Relaxed structures: Pd2Te2IBr3

In Pd2Te2IBr3, every Te atom was replaced by S or Se. Each began in the structure of Pd2Te2IBr3, and the atoms and the lattice relaxed within its symmetry.

Pd2Te2IBr3 (Pm), relaxed in r2SCAN+rVV10 (our DFT code):
{"group": "Pm", "cell": {"a": 6.825, "b": 3.912, "c": 8.854, "beta": 111.54}, "sites": [["Br", "1a", 0.463, 0, 0.3165], ["Br", "1a", 0.7877, 0, 0.0867], ["Br", "1b", 0.5359, 0.5, 0.6801], ["I", "1b", 0.2173, 0.5, 0.9319], ["Pd", "1a", 0.2614, 0, 0.5159], ["Pd", "1b", 0.7366, 0.5, 0.4765], ["Te", "1a", 0.9873, 0, 0.6543], ["Te", "1b", 0.0108, 0.5, 0.3381]]}

Pd2Te2IBr3 (Pm), relaxed in rev-vdW-DF2 (CP2K):
{"group": "Pm", "cell": {"a": 6.863, "b": 3.983, "c": 8.849, "beta": 110.95}, "sites": [["Br", "1a", 0.4719, 0, 0.317], ["Br", "1a", 0.7812, 0, 0.0761], ["Br", "1b", 0.5273, 0.5, 0.6801], ["I", "1b", 0.2242, 0.5, 0.9412], ["Pd", "1a", 0.2609, 0, 0.513], ["Pd", "1b", 0.7368, 0.5, 0.48], ["Te", "1a", 0.9867, 0, 0.6611], ["Te", "1b", 0.011, 0.5, 0.3316]]}

Pd2S2IBr3 (Pm), unstable to distortion according to a learned potential, relaxed in rVV10 (our DFT code):
{"group": "Pm", "cell": {"a": 6.586, "b": 3.657, "c": 8.847, "beta": 111.83}, "sites": [["Br", "1a", 0.4546, 0, 0.3099], ["Br", "1a", 0.7905, 0, 0.0948], ["Br", "1b", 0.5434, 0.5, 0.6856], ["I", "1b", 0.2081, 0.5, 0.9212], ["Pd", "1a", 0.2399, 0, 0.506], ["Pd", "1b", 0.7603, 0.5, 0.487], ["S", "1a", 0.9959, 0, 0.6491], ["S", "1b", 0.0073, 0.5, 0.3463]]}

Pd2Se2IBr3 (Pm), unstable to distortion according to a learned potential, relaxed in rVV10 (our DFT code):
{"group": "Pm", "cell": {"a": 6.734, "b": 3.796, "c": 8.855, "beta": 112.07}, "sites": [["Br", "1a", 0.4576, 0, 0.3108], ["Br", "1a", 0.7877, 0, 0.0877], ["Br", "1b", 0.541, 0.5, 0.6854], ["I", "1b", 0.2135, 0.5, 0.929], ["Pd", "1a", 0.2504, 0, 0.5089], ["Pd", "1b", 0.7488, 0.5, 0.4841], ["Se", "1a", 0.9959, 0, 0.6536], ["Se", "1b", 0.0051, 0.5, 0.3406]]}

Pd2Se2IBr3 (Pm), unstable to distortion according to a learned potential, relaxed in rev-vdW-DF2 (CP2K):
{"group": "Pm", "cell": {"a": 6.666, "b": 3.761, "c": 8.946, "beta": 111.71}, "sites": [["Br", "1a", 0.1424, 0, 0.6822], ["Br", "1b", 0.3035, 0.5, 0.0952], ["Br", "1b", 0.8555, 0.5, 0.3136], ["I", "1a", 0.7108, 0, 0.9216], ["Pd", "1a", 0.7361, 0, 0.4832], ["Pd", "1b", 0.2582, 0.5, 0.51], ["Se", "1a", 0.3366, 0, 0.3441], ["Se", "1b", 0.657, 0.5, 0.6502]]}

Pd2Se2IBr3 (Pm), held on the lattice of Pd2Te2IBr3, relaxed in r2SCAN+rVV10 (our DFT code):
{"group": "Pm", "cell": {"a": 6.825, "b": 3.912, "c": 8.854, "beta": 111.56}, "sites": [["Br", "1a", 0.4671, 0, 0.3226], ["Br", "1a", 0.8167, 0, 0.1148], ["Br", "1b", 0.5284, 0.5, 0.6701], ["I", "1b", 0.1872, 0.5, 0.9053], ["Pd", "1a", 0.2489, 0, 0.511], ["Pd", "1b", 0.7501, 0.5, 0.4811], ["Se", "1a", 0.9856, 0, 0.64], ["Se", "1b", 0.0159, 0.5, 0.3551]]}

Pd2Se2IBr3 (Pm), held on the lattice of Pd2Te2IBr3, relaxed in rVV10 (our DFT code):
{"group": "Pm", "cell": {"a": 6.942, "b": 4.003, "c": 8.763, "beta": 111.17}, "sites": [["Br", "1a", 0.4714, 0, 0.3182], ["Br", "1a", 0.8115, 0, 0.1011], ["Br", "1b", 0.5248, 0.5, 0.6746], ["I", "1b", 0.1929, 0.5, 0.919], ["Pd", "1a", 0.2478, 0, 0.5083], ["Pd", "1b", 0.7508, 0.5, 0.484], ["Se", "1a", 0.9881, 0, 0.6465], ["Se", "1b", 0.0126, 0.5, 0.3484]]}
